Relaxed structures: HgZnSeTe

In HgZnSeTe, one Te atom in 7 was replaced by P or Bi. All runs used one cell of 28 atoms, in which the atoms and the lattice relaxed.

P substituting for Te in HgZnSeTe (R3m), 1 in 7, relaxed in PBEsol (VASP):
{"group": "R3", "cell": {"a": 11.223, "c": 21.16}, "sites": [["Hg", "3a", 0, 0, 0.9729], ["Hg", "9b", 0.0386, 0.2063, 0.6345], ["Hg", "9b", 0.1398, 0.7115, 0.9727], ["P", "3a", 0, 0, 0.5793], ["Se", "3a", 0, 0, 0.0961], ["Se", "9b", 0.0462, 0.237, 0.759], ["Se", "9b", 0.143, 0.7131, 0.0966], ["Te", "9b", 0.0451, 0.2408, 0.2489], ["Te", "9b", 0.1458, 0.7214, 0.5827], ["Zn", "3a", 0, 0, 0.4689], ["Zn", "9b", 0.0482, 0.2395, 0.1246], ["Zn", "9b", 0.1429, 0.7115, 0.4586]]}

Bi substituting for Te in HgZnSeTe (R3m), 1 in 7, spin-polarized, relaxed in PBEsol (VASP):
{"group": "R3", "cell": {"a": 11.242, "c": 21.694}, "sites": [["Bi", "3a", 0, 0, 0.7137], ["Hg", "3a", 0, 0, 0.1158], ["Hg", "9b", 0.039, 0.2132, 0.7901], ["Hg", "9b", 0.1392, 0.7166, 0.109], ["Se", "3a", 0, 0, 0.2377], ["Se", "9b", 0.0489, 0.2402, 0.9091], ["Se", "9b", 0.1402, 0.7137, 0.2326], ["Te", "9b", 0.0499, 0.246, 0.3914], ["Te", "9b", 0.1518, 0.7305, 0.7257], ["Zn", "3a", 0, 0, 0.588], ["Zn", "9b", 0.0528, 0.2392, 0.2695], ["Zn", "9b", 0.1419, 0.7156, 0.6041]]}
